Relaxed structures: Ge3Si5

In Ge3Si5, one Si atom in 20 (site 3 of 5) was replaced by B, Mg or Ga. All runs used one cell of 32 atoms, in which the atoms and the lattice relaxed.

B substituting for Si (site 3 of 5) in Ge3Si5 (Cm), 1 in 20, relaxed in LDA (GPAW):
32
Lattice="3.0774 -3.8106 -5.8778 3.0774 3.8106 -5.8778 11.2189 3.8106 5.8827" pbc="T T T"
Ge 8.276 0.013 -8.153
Ge 11.676 1.905 -7.883
Ge 4.54 -0.026 -7.634
Si 6.614 -0.047 -6.468
Si 6.77 1.905 -5.187
Si 13.869 3.803 -5.192
Si 7.006 -1.905 -5.064
Si 2.93 -1.905 -4.704
Si 2.912 1.905 -4.686
Si 9.913 -0.191 -4.636
Si 9.913 4.002 -4.636
Si 8.876 1.905 -4.136
Si 15.982 3.813 -4.115
Si 5.066 -1.905 -3.697
Si 12.072 3.843 -3.681
Si 5.01 1.905 -3.647
Ge 5.199 -0.013 -2.275
Ge 12.279 1.905 -2.327
Ge 12.363 5.716 -2.264
Ge 1.463 0.026 -1.757
Ge 8.541 1.905 -1.79
Ge 14.395 1.905 -1.168
Ge 7.305 -0.036 -1.107
Ge 7.305 3.846 -1.107
Ge 14.482 5.716 -1.133
Si 10.603 5.716 -0.682
Si 3.536 0.047 -0.59
Si 10.618 1.905 -0.644
Si 10.791 3.818 0.686
B 5.771 1.905 1.752
Si 12.905 3.808 1.763
Si 8.995 3.778 2.197

Mg substituting for Si (site 3 of 5) in Ge3Si5 (Cm), 1 in 20, relaxed in LDA (GPAW):
32
Lattice="3.1056 -3.8631 -5.9217 3.1056 3.8631 -5.9217 11.4717 3.8631 6.0053" pbc="T T T"
Ge 8.357 0.002 -8.173
Ge 4.527 0.036 -7.734
Ge 11.901 1.932 -7.676
Si 6.602 0 -6.552
Si 6.672 -1.932 -5.262
Si 6.844 1.932 -5.213
Si 14.183 3.861 -5.162
Si 2.923 -1.932 -4.695
Si 10.377 0.178 -4.681
Si 2.949 1.932 -4.725
Si 10.377 3.685 -4.681
Si 8.964 1.932 -4.094
Si 16.285 3.861 -4.084
Si 5.02 -1.932 -3.641
Si 5.08 1.932 -3.648
Si 12.428 3.81 -3.605
Ge 5.251 -0.002 -2.251
Ge 12.519 5.795 -2.254
Ge 12.623 1.932 -2.157
Ge 1.422 -0.036 -1.812
Ge 8.721 1.932 -1.712
Ge 7.426 -0.031 -1.12
Ge 7.426 3.894 -1.12
Ge 14.659 5.795 -1.088
Ge 14.772 1.932 -1.032
Si 3.496 0 -0.631
Si 10.844 1.932 -0.567
Si 10.834 5.795 -0.554
Si 11.077 3.865 0.76
Mg 5.869 1.932 1.598
Si 13.18 3.866 1.837
Si 9.322 3.916 2.317

Ga substituting for Si (site 3 of 5) in Ge3Si5 (Cm), 1 in 20, relaxed in LDA (GPAW) (doubtful):
32
Lattice="3.0949 -3.8734 -5.9144 3.0949 3.8734 -5.9144 11.343 3.8734 5.9508" pbc="T T T"
Ge 8.328 0.002 -8.198
Ge 4.521 0.015 -7.707
Ge 11.768 1.937 -7.691
Si 6.604 0.001 -6.547
Si 6.765 -1.937 -5.238
Si 6.822 1.937 -5.218
Si 14.039 3.874 -5.193
Si 2.917 -1.937 -4.71
Si 10.165 0.024 -4.689
Si 2.929 1.937 -4.72
Si 10.165 3.85 -4.689
Si 8.945 1.937 -4.145
Si 16.147 3.873 -4.119
Si 5.027 -1.937 -3.669
Si 5.049 1.937 -3.664
Si 12.264 3.856 -3.649
Ge 5.233 -0.002 -2.284
Ge 12.469 1.937 -2.253
Ge 12.426 5.81 -2.281
Ge 1.426 -0.015 -1.793
Ge 8.645 1.937 -1.768
Ge 7.373 -0.018 -1.13
Ge 14.607 1.937 -1.11
Ge 7.373 3.891 -1.13
Ge 14.561 5.81 -1.13
Si 3.509 -0.001 -0.633
Si 10.742 1.937 -0.609
Si 10.73 5.81 -0.596
Si 10.944 3.873 0.722
Ga 5.81 1.937 1.73
Si 13.052 3.874 1.795
Si 9.169 3.891 2.266

Ga substituting for Si (site 3 of 5) in Ge3Si5 (Cm), 1 in 20, relaxed in r2SCAN (GPAW):
32
Lattice="3.1218 -3.9037 -5.9659 3.1218 3.9037 -5.9659 11.445 3.9037 6.0044" pbc="T T T"
Ge 8.401 0.003 -8.269
Ge 4.559 0.013 -7.774
Ge 11.871 1.952 -7.748
Si 6.66 0 -6.607
Si 6.827 -1.952 -5.283
Si 6.881 1.952 -5.265
Si 14.164 3.904 -5.236
Si 2.944 -1.952 -4.752
Si 2.955 1.952 -4.762
Si 10.259 0.026 -4.73
Si 10.259 3.878 -4.73
Si 9.023 1.952 -4.181
Si 16.29 3.904 -4.152
Si 5.072 -1.952 -3.702
Si 5.094 1.952 -3.696
Si 12.373 3.887 -3.679
Ge 5.279 -0.003 -2.303
Ge 12.579 1.952 -2.272
Ge 12.541 5.855 -2.296
Ge 1.437 -0.013 -1.808
Ge 8.724 1.952 -1.783
Ge 7.436 -0.015 -1.14
Ge 14.733 1.952 -1.118
Ge 7.436 3.919 -1.14
Ge 14.694 5.855 -1.137
Si 3.539 0 -0.641
Si 10.837 1.952 -0.614
Si 10.826 5.855 -0.601
Si 11.042 3.903 0.73
Ga 5.863 1.952 1.749
Si 13.169 3.904 1.813
Si 9.252 3.921 2.287
